Orthorhombic Pb3GeS2Se2 from first principles

Pb3GeS2Se2 was built from Pb3SnS2Se2 (Cmmm; itself made from PbSe by substitution) by replacing Sn by Ge.

Structure relaxed by PBEsol in the program VASP. Relaxed separately: the hybrid HSE06 (VASP), the machine-learned potential PET-OMAD-S and r2SCAN (VASP).

Computing times, on virtual CPUs of a shared Intel Xeon server
Method | k-points | One run
PBEsol (VASP) | 4×4×6 | 2.2 min on 1 CPU
r2SCAN (VASP) | 4×4×6 | 2.9 min on 4 CPUs
M05 (VASP) | 2×2×3 | 2.7 min on 4 CPUs
HSE06 (VASP) | 2×2×4 | 3.8 min on 16 CPUs
PET-OMAD-S | n/a | under 1 s on 1 CPU
One run is the wall time to compute the 8-atom cell from scratch, at fixed geometry with those k-points, plus any analysis of its bands, orbitals and charges, which differs between methods. Semilocal runs correct the energies, forces and stresses of HSE06 (VASP) for a coarse k-mesh, and a single run's time leaves them out.

A machine-learned potential finds that this structure, once disturbed, distorts and gains at least 25 meV per atom. Spin-orbit coupling is left out of the properties listed below, though the crystal holds Pb. The formation energy's elemental references include the S8 molecule. The HSE06 k-mesh is coarse, which can put its gap about 0.1 eV off.

data_Pb3GeS2Se2
_symmetry_space_group_name_H-M 'Cmmm'
_symmetry_Int_Tables_number 65
_cell_length_a 8.31
_cell_length_b 11.798
_cell_length_c 4.134
_cell_angle_alpha 90
_cell_angle_beta 90
_cell_angle_gamma 90
loop_
_atom_site_label
_atom_site_fract_x
_atom_site_fract_y
_atom_site_fract_z
S1 0 0.2412 0.5
Se1 0.2316 0 0
Ge1 0 0 0.5
Pb1 0.25 0.25 0
Pb2 0 0.5 0.5

Ge has 2 S at 2.85 and 4 Se at 2.82 Å.

Band gap (eV): PBEsol gives 0.00, HSE06 gives 0.51, r2SCAN gives 0.31
Formation energy (eV/atom): PBEsol gives −0.439, HSE06 gives −0.434, PET-OMAD-S gives −0.440
Volume per atom (Å³): PBEsol gives 25.33, HSE06 gives 26.25, PET-OMAD-S gives 25.36, r2SCAN gives 26.31
Bulk modulus (GPa): PBEsol gives 59, PET-OMAD-S gives 54, r2SCAN gives 57
Harmonic-mean hole mass (m_e): HSE06 gives 0.13
Shear modulus (GPa): PBEsol gives 34, PET-OMAD-S gives 26, r2SCAN gives 34

It has no band gap in PBEsol.

The polar vibrations of monochalcogenides of Ge, Sn or Pb are sensitive to the pseudopotential, the basis and, with a narrow gap or none, the k-mesh. Under one functional, two programs can differ on them by tens of cm⁻¹, and even on whether the cell is stable, so a difference between methods needn't come from the functional. At 0 K, PBEsol finds it unstable, with imaginary vibration at the zone centre (down to 128i cm⁻¹).